Relaxed structures from a DFT study of Rh on Zn's site in ZnInGaO4 (R3m)

They can include metastable forms and reference structures, such as a clean host or a free molecule. Learned potentials proposed many of the starting structures, and made any amorphous part.

A periodic cell (Ga9In9O36RhZn8, charge +3), relaxed in DD-RSH-CAM:
63
Lattice="-4.966 -8.6013 0 4.966 -8.6013 0 -1.6553 -4.7785 8.5883" pbc="T T T"
Zn -3.218 -5.666 0
Zn -1.664 -2.978 0.001
Rh 0.015 -17.208 0.188
O 0.004 -15.42 0.478
O -3.399 -9.5 0.483
O 3.427 -9.489 0.477
O -1.658 -12.416 0.582
O 1.626 -12.403 0.577
O -0.004 -9.55 0.582
O -1.636 -6.681 0.583
O 1.664 -6.69 0.576
O 0.005 -3.84 0.584
O 0.015 -17.206 2.264
O -1.601 -14.354 2.432
O 1.617 -14.346 2.426
O 3.305 -11.422 2.425
O 1.702 -8.631 2.432
Ga -1.643 -12.42 2.545
Ga 1.647 -12.414 2.548
O -3.311 -11.426 2.468
Ga 0.007 -9.561 2.546
O -1.687 -8.614 2.47
Ga 1.669 -6.693 2.536
O 0.008 -11.467 2.551
Ga -1.653 -6.68 2.551
O 0.008 -5.734 2.551
Ga -0.003 -3.822 2.551
Ga 0.007 -15.257 2.673
Ga -3.27 -9.575 2.689
Ga 3.288 -9.573 2.673
O -1.596 -18.136 4.519
O -3.278 -15.305 4.459
O 0.015 -15.347 4.519
O 1.719 -12.457 4.498
O -5.005 -12.411 4.505
O -1.673 -12.443 4.469
O -3.356 -9.526 4.538
O 0.012 -9.524 4.47
O -1.682 -6.655 4.505
In 0.004 -11.465 5.501
In 0.024 -5.743 5.51
In -1.66 -14.332 5.559
In 1.648 -14.334 5.603
In -3.31 -11.475 5.576
In 3.31 -11.455 5.602
In -1.645 -8.59 5.578
In 1.654 -8.591 5.561
In -0.006 -17.194 5.683
O -1.68 -16.226 6.613
O -3.325 -13.387 6.594
O -0.001 -13.372 6.591
O -4.974 -10.523 6.64
O -1.646 -10.513 6.581
O 1.654 -10.507 6.593
O -3.301 -7.626 6.641
O 0.004 -7.621 6.597
O -1.654 -4.774 6.817
Zn -1.685 -16.223 8.586
Zn -3.213 -13.314 8.557
Zn -0.08 -13.33 8.56
Zn -1.63 -10.526 8.577
Zn 1.578 -10.46 8.562
Zn -0.005 -7.757 8.56

A periodic cell (Ga9In9O36RhZn8, charge +2, atomic moments summing to 0.9 μB), relaxed in DD-RSH-CAM:
63
Lattice="-4.966 -8.6013 0 4.966 -8.6013 0 -1.6553 -4.7785 8.5883" pbc="T T T"
Rh -0.058 -17.165 0.193
O 0.068 -15.276 0.508
O 3.346 -9.628 0.508
O -3.421 -9.5 0.513
O -1.669 -12.398 0.572
O 1.626 -12.406 0.575
O -0.028 -9.557 0.571
O -1.639 -6.68 0.568
O 1.682 -6.705 0.552
O 0.002 -3.847 0.569
O -0.033 -17.181 2.238
O -1.623 -14.335 2.44
O 1.675 -8.631 2.437
O 1.655 -14.331 2.483
Ga -1.652 -12.414 2.535
Ga 1.654 -12.423 2.547
O 0.007 -11.472 2.538
O 3.309 -11.47 2.486
O -3.318 -11.44 2.476
Ga -0.007 -9.565 2.534
O -1.685 -8.61 2.471
Ga -1.647 -6.681 2.537
Ga 1.671 -6.699 2.521
O 0.015 -5.745 2.521
Ga -0.003 -3.837 2.538
Ga 0.014 -15.233 2.591
Ga -3.298 -9.565 2.602
Ga 3.27 -9.599 2.592
O -3.287 -15.306 4.45
O -1.612 -18.143 4.469
O 0.009 -15.336 4.468
O -4.995 -12.434 4.495
O -1.667 -12.439 4.464
O 1.695 -12.448 4.504
O -3.358 -9.53 4.473
O 0.006 -9.539 4.463
O -1.663 -6.661 4.494
In -1.662 -14.341 5.535
In -3.314 -11.474 5.541
In 0 -11.469 5.516
In -1.653 -8.596 5.542
In 1.657 -8.592 5.535
In 0.015 -5.744 5.531
In -0.008 -17.197 5.615
In 1.647 -14.344 5.571
In 3.314 -11.457 5.571
O -1.668 -16.238 6.591
O -3.324 -13.387 6.587
O -0.007 -13.388 6.582
O -4.963 -10.514 6.597
O -1.658 -10.511 6.563
O 1.659 -10.501 6.58
O -3.307 -7.647 6.598
O 0 -7.631 6.587
O -1.678 -4.765 6.786
Zn -1.682 -16.23 8.575
Zn -0.067 -13.37 8.566
Zn -3.259 -13.335 8.56
Zn -1.628 -10.533 8.566
Zn 1.612 -10.456 8.565
Zn -4.889 -10.449 8.571
Zn -3.323 -7.749 8.572
Zn -0.013 -7.713 8.56

A periodic cell (Ga9In9O36RhZn8, charge +1, atomic moments summing to 1.9 μB), relaxed in DD-RSH-CAM:
63
Lattice="-4.966 -8.6013 0 4.966 -8.6013 0 -1.6553 -4.7785 8.5883" pbc="T T T"
Rh -0.002 -17.201 0.159
O -0.007 -15.206 0.548
O 3.234 -9.594 0.549
O -1.66 -12.416 0.581
O 1.633 -12.411 0.568
O -3.236 -9.6 0.555
O -0.009 -9.555 0.582
O -1.652 -6.688 0.568
O 1.657 -6.691 0.56
O 0 -3.829 0.567
O 0.007 -17.206 2.216
Ga 0.001 -15.241 2.54
O -1.656 -14.335 2.513
O 1.657 -14.328 2.5
Ga -1.655 -12.424 2.537
Ga 1.653 -12.423 2.535
O -3.319 -11.478 2.538
O 0.005 -11.471 2.534
O 3.305 -11.474 2.501
Ga -3.263 -9.585 2.547
Ga 0 -9.557 2.537
Ga 3.268 -9.584 2.541
O -1.652 -8.589 2.539
O 1.655 -8.601 2.514
Ga -1.653 -6.678 2.539
Ga 1.652 -6.688 2.53
O 0.001 -5.735 2.518
Ga -0.009 -3.832 2.538
O -1.608 -18.141 4.445
O 0.008 -15.342 4.443
O -3.308 -15.293 4.468
O -4.999 -12.437 4.497
O -1.653 -12.429 4.473
O 1.685 -12.442 4.497
O 0.005 -9.557 4.473
O -3.351 -9.534 4.451
O -1.662 -6.655 4.497
In -1.66 -14.342 5.515
In -3.316 -11.468 5.523
In -0.002 -11.467 5.523
In -1.659 -8.596 5.524
In 1.658 -8.594 5.516
In -0.004 -17.2 5.587
In 1.647 -14.343 5.556
In 3.313 -11.458 5.556
In 0.009 -5.739 5.558
O -1.665 -16.24 6.583
O -3.308 -13.374 6.578
O -0.008 -13.389 6.569
O -4.968 -10.51 6.589
O -1.667 -10.506 6.566
O 1.66 -10.5 6.569
O -3.314 -7.644 6.59
O -0.004 -7.649 6.578
O -1.661 -4.776 6.732
Zn -1.681 -16.23 8.578
Zn -3.261 -13.358 8.561
Zn -0.054 -13.363 8.563
Zn -4.934 -10.474 8.577
Zn -1.645 -10.522 8.569
Zn 1.614 -10.473 8.564
Zn -3.329 -7.692 8.577
Zn 0.006 -7.699 8.562

A periodic cell (Ga9In9O36RhZn8, atomic moments summing to 1 μB), relaxed in DD-RSH-CAM:
63
Lattice="-4.966 -8.6013 0 4.966 -8.6013 0 -1.6553 -4.7785 8.5883" pbc="T T T"
Rh 4.815 -8.513 0.157
O 1.685 -6.709 0.545
O 0.078 -15.061 0.559
O -1.664 -12.406 0.568
O 1.653 -12.422 0.564
O 3.152 -9.743 0.56
O -3.209 -9.616 0.578
O -0.021 -9.558 0.568
O -1.628 -6.685 0.557
O 0.012 -3.852 0.558
O -0.069 -17.163 2.231
Ga 0.019 -15.218 2.504
O -1.66 -14.327 2.505
Ga -1.657 -12.416 2.518
Ga 1.665 -12.43 2.521
O -3.324 -11.49 2.544
O 0.008 -11.473 2.499
Ga -3.291 -9.568 2.474
Ga -0.008 -9.559 2.519
Ga 3.257 -9.612 2.503
O -1.644 -8.579 2.543
O 1.646 -8.602 2.504
Ga -1.633 -6.68 2.532
Ga 1.665 -6.696 2.528
O 0.021 -5.747 2.495
Ga 0.003 -3.848 2.532
O 1.699 -14.326 2.558
O 3.325 -11.513 2.559
O -1.628 -18.154 4.432
O 0.009 -15.317 4.432
O -3.358 -9.529 4.398
O -3.308 -15.293 4.47
O -4.983 -12.455 4.493
O -1.648 -12.424 4.461
O 1.643 -12.417 4.483
O 0.004 -9.564 4.461
O -1.639 -6.66 4.492
In -0.008 -17.197 5.532
In -1.66 -14.342 5.51
In 1.653 -14.331 5.538
In -3.317 -11.466 5.485
In -0.002 -11.467 5.53
In 3.306 -11.468 5.538
In -1.66 -8.596 5.485
In 1.659 -8.593 5.51
In -0.012 -5.728 5.603
O -4.948 -10.5 6.547
O -1.673 -10.501 6.548
O -3.311 -7.667 6.548
O -1.653 -16.248 6.576
O -3.303 -13.37 6.572
O -0.02 -13.39 6.566
O 1.655 -10.488 6.565
O -0.004 -7.656 6.572
O -1.713 -4.744 6.659
Zn -4.889 -10.474 8.53
Zn -3.302 -7.736 8.531
Zn -3.321 -19.069 8.567
Zn -1.666 -16.24 8.58
Zn -3.295 -13.374 8.565
Zn -0.043 -13.397 8.567
Zn -1.624 -10.533 8.562
Zn 0.004 -7.661 8.566

A periodic cell (Ga9In9O36RhZn8, charge -1), relaxed in DD-RSH-CAM:
63
Lattice="-4.966 -8.6013 0 4.966 -8.6013 0 -1.6553 -4.7785 8.5883" pbc="T T T"
Rh 4.552 -8.363 0.167
O -1.644 -12.478 0.549
O 1.672 -12.435 0.541
O 0.053 -9.537 0.549
O 0.178 -15.021 0.587
O 3.165 -9.849 0.587
O -3.052 -9.707 0.623
O -1.603 -6.685 0.567
O 1.632 -6.676 0.594
O 0.023 -3.874 0.567
O -0.086 -17.153 2.267
Ga -3.296 -9.566 2.44
Ga 0.036 -15.223 2.499
O -1.652 -14.34 2.538
Ga -1.664 -12.433 2.49
Ga 1.659 -12.427 2.495
O -0.004 -11.465 2.458
Ga 3.269 -9.623 2.498
Ga 0.004 -9.544 2.491
O 1.662 -8.601 2.538
Ga -1.627 -6.669 2.546
Ga 1.665 -6.695 2.545
O 0.015 -5.744 2.546
Ga -0.003 -3.859 2.546
O 1.717 -14.314 2.591
O -3.335 -11.519 2.567
O 3.324 -11.534 2.591
O -1.624 -8.555 2.567
O -1.641 -18.149 4.44
O -0.001 -15.309 4.441
O -3.368 -9.523 4.37
O -3.328 -15.281 4.496
O -4.997 -12.454 4.513
O -1.648 -12.417 4.453
O 1.598 -12.392 4.458
O -0.002 -9.567 4.453
O -1.646 -6.649 4.513
In -0.023 -17.189 5.513
In -1.675 -14.328 5.517
In 1.627 -14.307 5.518
In -3.325 -11.462 5.452
In -0.017 -11.458 5.532
In 3.271 -11.458 5.517
In -1.668 -8.592 5.454
In 1.64 -8.588 5.517
In -0.05 -5.705 5.654
O -4.953 -10.492 6.514
O -1.697 -10.489 6.537
O -3.322 -7.667 6.515
O -1.667 -16.239 6.572
O -0.043 -13.379 6.563
O -3.315 -13.35 6.573
O 1.634 -10.474 6.563
O -0.026 -7.656 6.573
O -1.791 -4.7 6.619
Zn -4.821 -10.489 8.468
Zn -3.257 -7.788 8.471
Zn -1.667 -16.237 8.586
Zn -3.266 -13.377 8.573
Zn 0.112 -13.364 8.573
Zn 1.7 -10.615 8.573
Zn -1.616 -10.54 8.557
Zn 0.02 -7.686 8.573
